Relaxed structures from a DFT study of Se on O's site in In2O3 (Ia-3)

They can include metastable forms and reference structures, such as a clean host or a free molecule. Learned potentials proposed many of the starting structures, and made any amorphous part.

A periodic cell (In64O95Se, charge +6), relaxed in r2SCAN:
160
Lattice="-10.1568 -10.1568 0 -10.1568 0 -10.1568 0 -10.1568 -10.1568" pbc="T T T"
In -10.167 -10.152 -20.271
O -11.598 -11.542 -19.416
O -14.302 -13.782 -18.981
O -16.608 -16.199 -18.891
In -12.444 -10.283 -17.875
In -13.097 -15.223 -17.756
In -15.301 -12.7 -17.45
In -10.099 -7.607 -17.432
O -11.163 -11.601 -16.658
O -13.912 -11.13 -16.665
O -16.132 -18.908 -16.64
O -14.299 -16.648 -16.565
O -16.608 -14.255 -16.648
O -8.755 -9.137 -16.593
In -9.144 -11.171 -16.251
O -18.893 -16.566 -16.209
O -13.846 -13.898 -16.231
O -11.505 -8.993 -15.598
In -17.599 -17.993 -15.417
In -12.735 -17.438 -15.25
In -10.192 -15.225 -15.254
In -12.74 -12.402 -15.313
In -15.243 -15.201 -15.228
In -17.809 -13.012 -15.224
In -5.146 -10.188 -15.235
O -13.913 -18.974 -14.283
O -16.652 -16.547 -14.263
O -11.559 -13.815 -14.259
O -13.928 -8.803 -14.336
O -8.742 -11.57 -14.208
Se -10.732 -9.608 -14.214
O -14.285 -11.625 -13.958
O -11.157 -16.647 -13.91
O -16.219 -13.781 -13.906
O -11.536 -11.099 -13.87
O -6.667 -9.136 -13.892
O -11.013 -6.475 -13.936
O -13.908 -16.193 -13.822
O -18.99 -14.252 -13.8
O -8.789 -14.343 -13.818
In -15.244 -17.745 -13.036
In -10.089 -12.843 -12.988
In -13.332 -10.174 -12.762
O -11.471 -8.94 -12.791
In -12.375 -15.258 -12.693
In -17.409 -15.172 -12.707
In -7.896 -10.281 -12.664
In -2.915 -10.144 -12.695
In -12.381 -5.019 -12.717
In -15.251 -12.719 -12.357
In -10.196 -17.783 -12.349
In -5.071 -12.716 -12.342
In -10.107 -7.303 -12.284
O -8.844 -16.224 -11.583
O -13.897 -14.255 -11.594
O -6.42 -11.173 -11.565
O -16.553 -11.109 -11.586
O -11.531 -19.354 -11.504
O -11.135 -13.846 -11.487
O -9.225 -11.566 -11.503
O -14.149 -8.689 -11.495
O -4.154 -8.736 -11.513
O -6.069 -6.489 -11.517
O -8.759 -5.938 -11.511
O -11.137 -3.674 -11.506
O -19.339 -11.595 -11.409
O -8.888 -8.793 -11.399
O -13.783 -11.482 -11.156
O -11.605 -16.597 -11.111
O -16.655 -13.885 -11.109
O -6.541 -13.91 -11.143
O -3.679 -11.493 -11.147
O -11.626 -6.441 -11.129
In -7.645 -17.417 -10.179
In -15.225 -15.243 -10.17
In -12.697 -13.062 -10.161
In -17.762 -12.364 -10.154
In -15.198 -10.161 -10.181
In -5.1 -10.157 -10.164
In -7.603 -7.249 -10.169
In -12.764 -2.901 -10.206
In -10.183 -15.267 -10.141
In -5.129 -15.206 -10.149
In -7.6 -12.402 -10.107
In -10.065 -10.195 -10.087
In -2.579 -7.965 -10.149
In -12.777 -7.855 -10.077
In -10.181 -5.064 -10.14
O -16.587 -8.763 -9.282
O -6.594 -8.832 -9.255
O -8.772 -13.897 -9.19
O -11.586 -11.48 -9.238
O -13.852 -6.351 -9.175
O -3.675 -6.436 -9.182
O -8.745 -3.738 -9.171
O -11.138 -8.729 -9.024
O -9.209 -6.52 -8.851
O -9.192 -16.676 -8.816
O -14.263 -13.821 -8.84
O -16.198 -11.581 -8.836
O -6.071 -11.558 -8.818
O -11.582 -4.18 -8.793
O -11.509 -14.283 -8.705
O -8.816 -11.151 -8.712
O -13.902 -9.166 -8.731
O -3.784 -9.191 -8.742
O -6.428 -6.041 -8.742
O -1.026 -8.81 -8.603
O -8.868 -0.951 -8.477
In -10.291 -2.68 -8.111
In -15.223 -7.551 -7.984
In -5.119 -7.615 -7.972
In -10.201 -12.708 -7.948
In -17.276 -10.048 -7.781
In -7.967 -15.196 -7.639
In -12.412 -10.188 -7.639
In -7.314 -10.13 -7.618
In -7.949 -5.072 -7.634
In -2.882 -5.117 -7.628
In -10.197 -7.595 -7.315
In -5.082 -2.587 -7.316
O -14.017 -11.155 -6.529
O -8.882 -9.144 -6.524
O -6.117 -8.708 -6.451
O -1.365 -6.208 -6.481
O -11.513 -6.017 -6.527
O -6.401 -4.118 -6.513
O -9.214 -13.803 -6.425
O -11.197 -11.565 -6.439
O -4.115 -6.533 -6.423
O -9.19 -3.41 -6.368
O -6.552 -11.488 -6.068
O -11.64 -8.797 -6.149
O -8.754 -6.332 -6.086
O -3.65 -3.769 -6.065
O -6.799 -1.294 -6.049
In -10.169 -15.18 -5.106
In -12.745 -12.351 -5.082
In -10.205 -10.135 -5.087
In -5.172 -10.148 -5.128
In -7.677 -7.932 -5.087
In -5.048 -5.123 -5.094
In -2.611 -7.215 -5.024
In -7.477 -3.071 -4.971
O -8.78 -11.476 -4.086
O -6.514 -6.425 -4.137
O -1.453 -3.726 -4.122
O -4.19 -1.418 -3.759
O -11.546 -11.11 -3.66
O -9.222 -8.717 -3.737
O -5.97 -3.745 -3.695
O -6.457 -9.185 -3.648
O -3.722 -6.059 -3.62
In -10.174 -12.672 -2.866
In -5.132 -7.617 -2.895
In -7.986 -10.15 -2.522
In -7.269 -5.153 -2.512
O -3.769 -4.128 -1.426
O -6.038 -6.535 -1.329
O -8.767 -8.838 -0.923

A periodic cell (In32O47Se, charge +6), relaxed in r2SCAN:
80
Lattice="0 0 -10.1568 0 10.1568 0 10.1568 0 0" pbc="T T T"
In 10.125 10.134 -10.155
In 2.487 2.816 -10.144
In 5.068 5.038 -10.143
In 10.055 5.074 -10.107
In 7.581 7.253 -10.129
In 2.543 8.004 -10.101
O 3.636 1.285 -9.266
O 1.305 6.529 -9.267
O 6.502 3.672 -9.19
O 8.73 8.795 -9.191
O 6.515 0.816 -8.861
O 9.231 1.426 -8.798
O 5.999 6.441 -8.802
O 4.094 8.733 -8.797
O 0.981 3.693 -8.698
O 8.778 6.023 -8.681
O 1.306 9.302 -8.595
O 3.71 4.018 -8.547
In 5.256 2.308 -8.204
In 10.091 7.623 -7.963
In 2.128 5.32 -7.841
In 2.915 0.003 -7.587
In 7.244 5.043 -7.628
In 7.987 10.104 -7.633
In 10.079 2.575 -7.254
In 5.109 7.633 -7.308
O 4.162 1.484 -6.549
O 6.397 9.23 -6.509
O 5.919 3.686 -6.354
O 8.76 4.065 -6.428
O 3.729 5.819 -6.373
O 0.961 6.41 -6.429
O 9.148 8.661 -6.41
In 3.758 3.613 -6.319
O 6.566 6.493 -6.112
O 8.823 1.289 -6.003
O 3.625 8.733 -6.047
O 1.551 1.04 -5.829
O 1.546 3.484 -5.826
In 10.074 9.962 -5.097
In 5.01 10.133 -5.128
In 7.581 2.792 -5.035
In 10.063 5.105 -5.036
In 2.5 7.212 -5.041
In 7.576 8.008 -5.043
In 5.436 5.418 -4.818
Se 2.013 2.197 -4.493
O 3.382 3.433 -4.179
O 6.319 1.329 -4.116
O 8.63 6.383 -4.071
O 1.356 8.809 -4.048
O 3.307 1.024 -3.815
O 5.943 8.708 -3.755
O 9.223 3.533 -3.729
O 6.394 4.049 -3.601
O 1.285 6.032 -3.633
O 4.047 6.399 -3.647
O 8.779 9.182 -3.62
In 5.032 2.525 -2.822
In 10.072 7.579 -2.801
In 7.94 5.058 -2.474
In 2.188 9.947 -2.45
In 7.207 10.129 -2.538
In 2.757 5.15 -2.378
In 10.062 2.592 -2.071
In 5.085 7.566 -2.141
O 8.802 0.948 -1.456
O 5.994 1.395 -1.353
O 4.019 3.66 -1.354
O 6.372 5.99 -1.414
O 3.761 9.134 -1.447
O 1.276 4.096 -1.305
O 9.131 6.472 -1.301
O 0.944 8.678 -1.26
O 1.392 1.325 -1.193
O 6.51 8.768 -0.994
O 8.669 3.738 -0.926
O 3.623 6.406 -0.861
In 7.633 2.136 -0.044
In 5.089 10.062 -0.045

A periodic cell (In32O47Se, charge +6), relaxed in HSE06:
80
Lattice="0 0 -10.1568 0 10.1568 0 10.1568 0 0" pbc="T T T"
In 5.123 0.041 -10.145
In 7.598 2.244 -10.099
In 5.082 5.138 -10.129
In 7.569 7.322 -10.119
In 2.603 7.956 -10.079
In 0.008 0.002 -10.047
O 3.711 1.442 -9.288
O 6.546 3.801 -9.18
O 1.412 6.462 -9.164
O 8.732 8.806 -9.167
O 1.009 3.713 -8.863
O 6.061 6.542 -8.784
O 4.116 8.8 -8.788
O 6.432 1.004 -8.719
O 9.194 1.449 -8.67
O 3.765 4.157 -8.738
O 8.807 5.974 -8.733
O 1.304 9.257 -8.437
In 10.048 7.529 -8.081
In 5.138 2.627 -8.025
In 3.05 0.196 -7.769
In 2.298 5.187 -7.673
In 7.896 10.099 -7.669
In 7.275 5.112 -7.597
In 0.078 2.671 -7.317
In 5.086 7.645 -7.293
O 1.427 1.147 -6.465
O 4.217 1.471 -6.489
O 3.795 6.124 -6.469
O 6.35 9.2 -6.479
O 6.038 3.737 -6.442
O 1.044 6.841 -6.38
O 9.198 8.77 -6.409
O 8.857 4.084 -6.285
O 1.465 3.917 -6.089
In 1.092 9.22 -6.065
O 6.568 6.456 -6.037
O 3.379 8.942 -6.007
O 8.547 1.25 -5.919
In 2.757 2.409 -5.28
In 0.061 5.342 -5.23
In 5 0.023 -5.052
In 7.422 2.93 -5.101
In 7.575 8.013 -5.087
In 5.184 5.161 -5.05
In 2.742 7.177 -4.927
Se 9.54 0.724 -4.642
O 6.324 1.417 -4.09
O 3.775 3.816 -4.128
O 8.829 6.546 -4.04
O 1.421 8.79 -3.996
O 9.38 2.218 -3.831
O 8.689 9.712 -3.773
O 3.467 1.079 -3.726
O 1.395 5.998 -3.672
O 4.223 6.492 -3.655
O 6.077 8.801 -3.717
O 6.608 4.178 -3.635
In 5.037 2.602 -2.843
In 0.177 7.53 -2.756
In 2.928 5.085 -2.492
In 7.124 0.131 -2.43
In 7.892 5.285 -2.448
In 2.297 10.072 -2.446
In 5.105 7.671 -2.142
In 10.103 2.524 -1.864
O 1.312 4.109 -1.449
O 6.393 6.142 -1.359
O 3.798 9.198 -1.373
O 6.009 1.525 -1.304
O 4.111 3.721 -1.338
O 9.196 6.568 -1.291
O 8.775 0.948 -1.241
O 1.024 8.743 -1.219
O 1.44 1.317 -1.056
O 8.683 3.815 -1.077
O 3.643 6.449 -0.946
O 6.516 8.878 -0.944
In 2.576 2.952 -0.03
In 0.014 5.107 -0.015

A periodic cell (In32O47Se, charge +5, net moment 1 μB), relaxed in HSE06:
80
Lattice="0 0 -10.1568 0 10.1568 0 10.1568 0 0" pbc="T T T"
In 5.11 0.01 -10.149
In 10.147 0.01 -10.117
In 7.597 2.214 -10.102
In 0.013 5.075 -10.136
In 5.096 5.097 -10.14
In 2.595 7.926 -10.088
O 3.677 1.398 -9.284
O 6.513 3.754 -9.166
O 8.741 8.783 -9.231
O 1.42 6.437 -9.146
O 1.011 3.662 -8.832
O 8.786 5.971 -8.752
O 6.061 6.512 -8.804
O 4.11 8.765 -8.791
O 6.426 0.969 -8.723
O 9.179 1.381 -8.66
O 3.753 4.128 -8.727
O 1.287 9.246 -8.451
In 10.039 7.491 -8.082
In 5.127 2.604 -8
In 3.032 0.142 -7.752
In 7.898 10.047 -7.692
In 2.263 5.141 -7.642
In 7.273 5.063 -7.607
In 0.062 2.621 -7.298
In 5.079 7.599 -7.303
O 4.197 1.434 -6.487
O 3.775 6.088 -6.477
O 9.148 8.728 -6.476
O 6.348 9.175 -6.488
O 1.392 1.091 -6.403
O 6.055 3.681 -6.398
O 8.836 4.046 -6.438
O 0.987 6.777 -6.336
O 1.46 3.851 -6.071
O 6.535 6.418 -6.056
In 1.027 9.173 -6.07
O 3.373 8.908 -6.008
O 8.696 1.249 -5.706
In 2.746 2.362 -5.261
In 5.027 0.01 -5.057
In 0.016 5.14 -5.065
In 5.149 5.116 -5.055
In 7.571 7.952 -5.104
In 7.532 3.008 -5.003
In 2.701 7.143 -4.947
Se 9.6 0.636 -4.417
O 6.397 1.406 -4.084
O 3.714 3.791 -4.114
O 8.804 6.558 -4.055
O 1.389 8.824 -3.996
O 8.743 9.496 -3.754
O 3.519 1.045 -3.724
O 9.277 3.626 -3.713
O 4.206 6.484 -3.672
O 6.074 8.784 -3.728
O 6.461 4.174 -3.599
O 1.407 6.023 -3.637
In 5.052 2.599 -2.852
In 0.136 7.526 -2.775
In 2.923 5.079 -2.479
In 7.976 5.138 -2.498
In 7.112 0.089 -2.447
In 2.302 10.071 -2.446
In 5.128 7.614 -2.152
In 10.062 2.654 -2.027
O 8.782 0.982 -1.374
O 1.336 4.133 -1.399
O 6.438 6.069 -1.398
O 3.796 9.165 -1.383
O 6.002 1.488 -1.302
O 4.107 3.689 -1.333
O 9.22 6.506 -1.312
O 1.374 1.36 -1.164
O 1.023 8.735 -1.227
O 6.514 8.839 -0.953
O 8.687 3.779 -0.908
O 3.67 6.43 -0.94
In 2.556 2.925 -0.034
In 7.59 7.258 -0.009

A periodic cell (In32O47Se, charge +4), relaxed in HSE06:
80
Lattice="0 0 -10.1568 0 10.1568 0 10.1568 0 0" pbc="T T T"
In 5.121 0.007 -10.148
In 10.145 0.004 -10.108
In 7.601 2.21 -10.096
In 0.009 5.063 -10.145
In 5.091 5.097 -10.141
In 2.586 7.929 -10.087
O 3.679 1.392 -9.287
O 6.514 3.758 -9.168
O 1.424 6.426 -9.152
O 8.733 8.791 -9.217
O 1.007 3.662 -8.83
O 8.797 5.984 -8.753
O 6.06 6.511 -8.801
O 4.118 8.757 -8.795
O 6.431 0.97 -8.716
O 9.182 1.391 -8.66
O 3.749 4.124 -8.729
O 1.288 9.237 -8.489
In 10.066 7.51 -8.068
In 5.131 2.603 -8.001
In 3.024 0.126 -7.753
In 7.919 10.076 -7.655
In 2.255 5.137 -7.639
In 7.28 5.076 -7.604
In 0.053 2.62 -7.287
In 5.086 7.607 -7.294
O 1.466 1.125 -6.513
O 4.226 1.433 -6.489
O 3.78 6.087 -6.482
O 9.145 8.7 -6.49
O 6.353 9.184 -6.483
O 6.064 3.689 -6.401
O 8.84 4.072 -6.45
O 0.986 6.75 -6.335
O 1.459 3.85 -6.064
O 6.539 6.434 -6.048
O 3.374 8.92 -6.014
In 0.959 9.287 -5.955
O 8.687 1.295 -5.743
In 2.76 2.364 -5.285
In 5.021 0.005 -5.055
In 5.155 5.119 -5.053
In 0.008 5.153 -5.069
In 7.583 7.978 -5.087
In 7.55 2.99 -5.005
In 2.684 7.145 -4.961
Se 9.619 0.645 -4.402
O 6.387 1.396 -4.077
O 3.717 3.785 -4.121
O 8.795 6.567 -4.054
O 1.488 8.742 -3.959
O 3.501 1.046 -3.731
O 9.248 3.701 -3.706
O 4.194 6.474 -3.675
O 6.047 8.777 -3.728
O 8.732 9.459 -3.711
O 6.454 4.163 -3.603
O 1.394 6.003 -3.634
In 5.053 2.592 -2.855
In 0.121 7.537 -2.785
In 7.138 0.081 -2.455
In 2.908 5.07 -2.486
In 7.977 5.138 -2.506
In 2.301 10.06 -2.443
In 5.121 7.609 -2.156
In 10.03 2.614 -2.079
O 1.322 4.104 -1.413
O 6.438 6.067 -1.395
O 3.797 9.163 -1.375
O 8.768 0.977 -1.322
O 6.003 1.479 -1.307
O 4.1 3.685 -1.335
O 9.218 6.506 -1.312
O 1.367 1.352 -1.175
O 1.014 8.729 -1.225
O 6.513 8.832 -0.958
O 8.689 3.766 -0.919
O 3.663 6.426 -0.941
In 2.541 2.912 -0.039
In 7.598 7.263 -0.003

A periodic cell (In32O47Se, charge +3, net moment 1 μB), relaxed in HSE06:
80
Lattice="0 0 -10.1568 0 10.1568 0 10.1568 0 0" pbc="T T T"
In 7.601 7.264 -10.155
In 5.117 0.008 -10.145
In 10.152 0.009 -10.108
In 7.604 2.209 -10.095
In 0.01 5.071 -10.142
In 5.089 5.098 -10.139
In 2.583 7.934 -10.094
O 3.679 1.39 -9.283
O 6.513 3.758 -9.169
O 1.429 6.426 -9.155
O 8.736 8.793 -9.213
O 1.003 3.662 -8.831
O 6.061 6.511 -8.799
O 4.121 8.754 -8.8
O 6.43 0.971 -8.715
O 9.177 1.395 -8.665
O 3.747 4.124 -8.731
O 8.8 5.989 -8.749
O 1.289 9.237 -8.511
In 10.08 7.515 -8.06
In 5.126 2.601 -8
In 3.018 0.116 -7.749
In 7.919 10.077 -7.654
In 2.25 5.132 -7.635
In 7.281 5.075 -7.605
In 0.05 2.616 -7.288
In 5.083 7.609 -7.29
O 1.462 1.122 -6.52
O 4.223 1.433 -6.487
O 8.834 4.065 -6.453
O 3.779 6.082 -6.484
O 9.144 8.696 -6.481
O 6.359 9.182 -6.483
O 6.061 3.687 -6.402
O 0.983 6.72 -6.34
O 1.456 3.843 -6.06
O 6.538 6.427 -6.049
O 3.402 8.915 -6.017
In 0.94 9.312 -5.935
O 8.675 1.28 -5.761
In 2.756 2.359 -5.277
In 5.027 0.001 -5.054
In 5.15 5.117 -5.054
In 0.009 5.151 -5.073
In 7.582 7.969 -5.089
In 7.548 2.99 -5.007
In 2.679 7.152 -4.972
Se 9.583 0.667 -4.382
O 6.401 1.392 -4.075
O 3.719 3.787 -4.116
O 8.791 6.559 -4.053
O 1.493 8.745 -3.966
O 3.52 1.048 -3.729
O 9.247 3.704 -3.709
O 4.192 6.48 -3.679
O 6.057 8.772 -3.723
O 8.738 9.442 -3.709
O 6.452 4.16 -3.602
O 1.392 6.008 -3.633
In 5.053 2.588 -2.855
In 0.115 7.544 -2.792
In 2.909 5.075 -2.488
In 7.977 5.14 -2.508
In 7.141 0.077 -2.45
In 2.303 10.067 -2.446
In 5.121 7.61 -2.158
In 10.037 2.625 -2.077
O 1.324 4.115 -1.408
O 6.439 6.067 -1.394
O 3.8 9.166 -1.38
O 8.77 0.978 -1.324
O 6.004 1.479 -1.305
O 4.101 3.686 -1.334
O 9.216 6.509 -1.312
O 1.368 1.359 -1.17
O 1.013 8.732 -1.236
O 6.513 8.832 -0.952
O 8.69 3.769 -0.919
O 3.668 6.43 -0.942
In 2.54 2.911 -0.036

A periodic cell (In32O47Se, charge +2), relaxed in HSE06:
80
Lattice="0 0 -10.1568 0 10.1568 0 10.1568 0 0" pbc="T T T"
In 7.543 2.153 -10.129
In 2.631 2.896 -10.12
In 0.019 5.159 -10.117
In 7.599 7.271 -10.141
In 2.577 7.924 -10.116
In 10.151 10.041 -10.103
In 5.094 10.127 -10.141
O 3.686 1.334 -9.17
O 6.497 3.726 -9.193
O 1.441 6.426 -9.153
O 8.717 8.783 -9.154
O 9.204 1.415 -8.861
O 0.965 3.626 -8.878
O 6.052 6.492 -8.81
O 4.11 8.728 -8.798
O 6.41 0.948 -8.735
O 3.763 4.116 -8.728
O 8.82 6.053 -8.727
O 1.345 9.152 -8.704
In 5.103 2.539 -7.986
In 10.152 7.605 -7.956
In 2.246 5.122 -7.646
In 7.274 5.079 -7.635
In 2.888 10.142 -7.621
In 7.914 10.118 -7.64
In 0.003 2.534 -7.332
In 5.083 7.614 -7.269
O 1.368 0.983 -6.487
O 8.817 4.093 -6.535
O 3.758 6.074 -6.488
O 6.399 9.164 -6.484
O 4.176 1.405 -6.449
O 6.025 3.674 -6.444
O 1.008 6.575 -6.418
O 9.13 8.664 -6.432
O 1.462 3.807 -6.166
O 8.684 1.305 -6.144
O 6.524 6.408 -6.049
O 3.639 8.828 -6.032
In 2.719 2.339 -5.277
In 7.535 2.821 -5.201
In 0.009 5.166 -5.203
In 10.097 10.043 -5.21
In 5.125 5.12 -5.068
In 2.562 7.298 -5.06
In 7.58 7.932 -5.054
In 5.049 10.125 -5.062
O 6.439 1.327 -4.116
O 3.752 3.772 -4.128
O 8.74 6.339 -4.095
O 1.402 8.928 -4.074
O 9.331 3.47 -3.976
Se 0.422 2.174 -3.893
O 3.551 1.025 -3.685
O 6.544 4.073 -3.682
O 1.343 6.07 -3.68
O 4.112 6.507 -3.723
O 6.028 8.733 -3.721
O 8.795 9.136 -3.668
In 5.086 2.543 -2.886
In 10.153 7.609 -2.875
In 2.878 5.08 -2.544
In 7.934 5.115 -2.508
In 7.272 10.14 -2.537
In 2.283 10.047 -2.45
In 5.095 7.593 -2.181
In 0.015 2.512 -1.522
O 6.029 1.397 -1.361
O 4.12 3.661 -1.364
O 6.412 6.046 -1.413
O 3.786 9.139 -1.389
O 8.78 0.896 -1.308
O 1.371 4.156 -1.322
O 9.176 6.505 -1.337
O 1.003 8.678 -1.319
O 8.662 3.779 -0.953
O 3.657 6.402 -0.966
O 6.514 8.804 -0.967
O 1.532 1.23 -0.896
In 5.083 5.084 0

A periodic cell (In32O47Se), relaxed in HSE06:
80
Lattice="0 0 -10.1568 0 10.1568 0 10.1568 0 0" pbc="T T T"
In 7.601 7.284 -10.153
In 7.568 2.175 -10.122
In 2.539 2.89 -10.125
In 10.144 5.141 -10.11
In 0.004 10.146 -10.144
O 3.685 1.342 -9.198
O 6.479 3.738 -9.175
O 1.434 6.425 -9.177
O 8.733 8.812 -9.2
O 9.172 1.423 -8.829
O 0.944 3.671 -8.817
O 6.05 6.488 -8.817
O 4.119 8.717 -8.844
O 1.343 9.143 -8.751
O 6.402 0.951 -8.746
O 3.733 4.108 -8.733
O 8.798 6.063 -8.711
In 5.103 2.55 -7.987
In 0.008 7.595 -7.98
In 2.91 10.122 -7.67
In 7.931 10.148 -7.652
In 2.194 5.092 -7.627
In 7.282 5.061 -7.603
In 0.011 2.514 -7.29
In 5.078 7.605 -7.285
O 1.38 0.942 -6.622
O 4.199 1.381 -6.481
O 8.835 4.083 -6.48
O 3.751 6.041 -6.509
O 9.125 8.65 -6.483
O 6.42 9.16 -6.51
O 6.066 3.643 -6.416
O 0.967 6.501 -6.416
O 8.709 1.3 -6.122
O 1.466 3.758 -6.118
O 6.506 6.406 -6.058
O 3.668 8.803 -6.072
In 2.757 2.284 -5.28
In 10.143 9.971 -5.268
In 7.654 2.865 -5.058
In 0.011 5.054 -5.06
In 5.11 5.088 -5.075
In 2.556 7.246 -5.092
In 7.594 7.935 -5.069
In 5.11 10.126 -5.077
O 6.544 1.331 -4.108
O 3.709 3.76 -4.132
O 8.745 6.438 -4.122
O 1.425 8.759 -4.147
Se 0.826 1.651 -3.829
O 3.807 0.956 -3.691
O 9.11 3.754 -3.658
O 1.349 6.015 -3.655
O 4.11 6.499 -3.736
O 6.053 8.717 -3.733
O 8.806 9.155 -3.688
O 6.404 4.106 -3.648
In 5.093 2.533 -2.89
In 0.003 7.613 -2.897
In 7.302 -0.001 -2.552
In 7.925 5.133 -2.551
In 2.88 5.061 -2.543
In 2.246 10.123 -2.526
In 5.078 7.61 -2.202
In 10.031 2.689 -1.873
O 8.768 0.979 -1.355
O 4.091 3.654 -1.353
O 6.404 6.061 -1.415
O 0.986 8.727 -1.357
O 3.744 9.171 -1.43
O 6.038 1.419 -1.349
O 1.334 4.181 -1.335
O 9.172 6.527 -1.336
O 3.653 6.417 -0.978
O 6.499 8.818 -0.984
O 1.41 1.351 -0.865
O 8.634 3.822 -0.844
In 5.066 5.079 -0.004
In 2.539 7.947 -0.013
In 5.079 10.154 -0.024

A periodic cell (In32O47Se, charge +1, net moment 1 μB), relaxed in HSE06:
80
Lattice="0 0 -10.1568 0 10.1568 0 10.1568 0 0" pbc="T T T"
In 7.599 7.274 -10.153
In 7.552 2.163 -10.124
In 2.573 2.893 -10.128
In 0.002 5.148 -10.107
In 10.151 10.109 -10.131
O 3.678 1.339 -9.196
O 6.487 3.731 -9.181
O 1.438 6.431 -9.172
O 8.725 8.797 -9.189
O 9.178 1.416 -8.843
O 0.956 3.653 -8.841
O 6.054 6.487 -8.816
O 4.113 8.719 -8.834
O 6.398 0.945 -8.749
O 3.747 4.111 -8.737
O 8.809 6.056 -8.714
O 1.341 9.149 -8.743
In 5.104 2.545 -7.992
In 0.003 7.598 -7.974
In 2.902 10.127 -7.661
In 7.915 10.126 -7.655
In 2.222 5.113 -7.644
In 7.283 5.062 -7.613
In 0.009 2.517 -7.31
In 5.08 7.605 -7.286
O 1.378 0.954 -6.582
O 4.195 1.386 -6.475
O 8.836 4.076 -6.488
O 3.758 6.055 -6.501
O 9.123 8.646 -6.466
O 6.407 9.156 -6.5
O 6.057 3.648 -6.425
O 0.986 6.532 -6.414
O 1.48 3.783 -6.15
O 8.695 1.288 -6.139
O 6.518 6.402 -6.058
O 3.652 8.812 -6.063
In 2.757 2.318 -5.3
In 10.122 9.992 -5.257
In 7.613 2.834 -5.115
In 0.027 5.085 -5.113
In 5.125 5.103 -5.073
In 2.562 7.274 -5.08
In 7.587 7.924 -5.064
In 5.075 10.117 -5.072
O 6.486 1.324 -4.114
O 3.736 3.765 -4.135
O 8.743 6.379 -4.106
O 1.422 8.852 -4.116
Se 0.656 1.883 -3.916
O 3.679 0.986 -3.698
O 9.208 3.623 -3.729
O 6.475 4.088 -3.663
O 1.35 6.048 -3.665
O 4.112 6.501 -3.734
O 6.041 8.722 -3.732
O 8.802 9.139 -3.686
In 5.087 2.537 -2.89
In 10.154 7.61 -2.887
In 7.285 10.147 -2.552
In 2.882 5.072 -2.544
In 7.943 5.107 -2.53
In 2.237 10.12 -2.5
In 5.083 7.604 -2.194
In 10.083 2.621 -1.734
O 6.031 1.41 -1.359
O 4.1 3.659 -1.362
O 6.412 6.05 -1.422
O 0.984 8.723 -1.353
O 3.748 9.169 -1.428
O 8.77 0.951 -1.344
O 1.347 4.171 -1.332
O 9.179 6.512 -1.337
O 3.655 6.414 -0.976
O 6.502 8.811 -0.982
O 1.448 1.31 -0.903
O 8.641 3.809 -0.873
In 5.077 5.082 -0.005
In 2.551 7.945 -0.003
In 5.078 10.142 -0.018

A periodic cell (In32O47Se, charge +6), relaxed in DD-RSH-CAM:
80
Lattice="0 0 -10.1568 0 10.1568 0 10.1568 0 0" pbc="T T T"
In 5.118 0.039 -10.145
In 7.593 2.24 -10.096
In 5.087 5.137 -10.132
In 7.572 7.326 -10.119
In 2.607 7.949 -10.083
In 0.007 10.151 -10.044
O 3.714 1.439 -9.28
O 6.54 3.794 -9.178
O 1.417 6.461 -9.157
O 8.736 8.802 -9.164
O 1.017 3.717 -8.864
O 3.77 4.155 -8.75
O 6.069 6.536 -8.786
O 4.113 8.8 -8.788
O 6.434 1.005 -8.728
O 9.197 1.442 -8.657
O 8.813 5.989 -8.729
O 1.302 9.254 -8.432
In 10.064 7.541 -8.075
In 5.138 2.627 -8.023
In 3.048 0.186 -7.765
In 2.309 5.183 -7.678
In 7.897 10.101 -7.671
In 7.278 5.116 -7.604
In 0.092 2.674 -7.323
In 5.093 7.644 -7.302
O 1.441 1.154 -6.472
O 4.221 1.466 -6.496
O 3.798 6.133 -6.473
O 6.352 9.195 -6.479
O 6.046 3.749 -6.448
O 1.044 6.848 -6.374
O 9.196 8.781 -6.414
O 8.864 4.078 -6.277
O 1.474 3.921 -6.1
O 6.563 6.46 -6.042
O 3.368 8.953 -6.007
In 1.081 9.241 -6.041
O 8.529 1.26 -5.908
In 2.772 2.412 -5.293
In 0.068 5.35 -5.24
In 5.004 0.027 -5.055
In 7.412 2.938 -5.102
In 5.182 5.165 -5.055
In 7.573 8.012 -5.09
In 2.74 7.181 -4.94
Se 9.495 0.734 -4.635
O 6.308 1.431 -4.088
O 3.789 3.81 -4.132
O 8.839 6.553 -4.038
O 1.421 8.773 -3.988
O 9.353 2.192 -3.802
O 8.643 9.739 -3.794
O 3.456 1.074 -3.735
O 1.407 5.99 -3.682
O 4.216 6.491 -3.66
O 6.075 8.805 -3.715
O 6.615 4.191 -3.643
In 5.034 2.601 -2.845
In 0.196 7.503 -2.749
In 2.931 5.083 -2.496
In 7.114 0.133 -2.428
In 7.894 5.287 -2.443
In 2.297 10.062 -2.444
In 5.105 7.667 -2.145
In 10.098 2.517 -1.843
O 1.319 4.1 -1.438
O 6.4 6.148 -1.354
O 3.796 9.189 -1.369
O 6.004 1.517 -1.308
O 4.109 3.725 -1.347
O 9.199 6.553 -1.292
O 8.766 0.95 -1.22
O 1.029 8.734 -1.217
O 1.433 1.31 -1.061
O 8.689 3.813 -1.074
O 3.654 6.446 -0.951
O 6.508 8.875 -0.947
In 2.582 2.949 -0.031
In 0.018 5.107 -0.008
